Hexagonal GeBeSSe from first principles

GeBeSSe was modelled from SnZnSSe (P-6m2; itself made from GaSe by substitution) by replacing Sn by Ge, then replacing Zn by Be.

Structure relaxed by rev-vdW-DF2 in the program VASP. Also run on that structure: the hybrid HSE06@PBE (GPAW).

Computing times, on virtual CPUs of a shared server
Method | k-points | One run
rev-vdW-DF2 (VASP) | 11×11×2 | not given
HSE06@PBE (GPAW) | 6×6×1 | 79 s on 2 CPUs
One run is the wall time to compute the 8-atom cell from scratch, at fixed geometry with those k-points, plus any analysis of its bands, orbitals and charges, which differs between methods.

An atom moved by 0.8 Å as the cell relaxed, so its bonds may not be those that it was built with. A machine-learned potential finds that this structure, once disturbed, distorts and gains at least 31 meV per atom. The formation energy's elemental references include the S8 molecule.

{"space_group": "P-6m2 (No. 187)", "abc_angstrom": [3.605, 3.605, 15.983], "angles": [90, 90, 120], "sites": [["S", "2i", 0.6667, 0.3333, 0.2043], ["Be", "2i", 0.6667, 0.3333, 0.3501], ["Se", "2h", 0.3333, 0.6667, 0.3833], ["Ge", "2g", 0, 0, 0.1212]]}

Be has 1 S at 2.33 and 3 Se at 2.15 Å; Ge has 3 S at 2.47 Å.

Property | Method and value
Band gap (eV) | rev-vdW-DF2 gives 0.19, HSE06@PBE gives 0.76
Formation energy (eV/atom) | rev-vdW-DF2 gives −0.431
Volume per atom (Å³) | rev-vdW-DF2 gives 22.49

The rev-vdW-DF2 gap is so narrow that the bands may be crossed or inverted. Local-orbital LDA in the program SIESTA disagrees on the volume per atom, giving 20.43 Å³.